Relaxed structures: Ba2Mn3Sb2O2

In Ba2Mn3Sb2O2, every Mn atom was replaced by Mg, Co or Ni. Each began in the structure of Ba2Mn3Sb2O2, and the atoms and the lattice relaxed within its symmetry.

Ba2Mg3Sb2O2 (I4/mmm), held on the lattice of Ba2Mn3Sb2O2, relaxed in PBEsol (VASP):
{"group": "I4/mmm", "cell": {"a": 4.051, "c": 21.248}, "sites": [["Ba", "4e", 0, 0, 0.4193], ["Mg", "2a", 0, 0, 0], ["Mg", "4d", 0, 0.5, 0.25], ["O", "4c", 0, 0.5, 0], ["Sb", "4e", 0, 0, 0.1632]]}
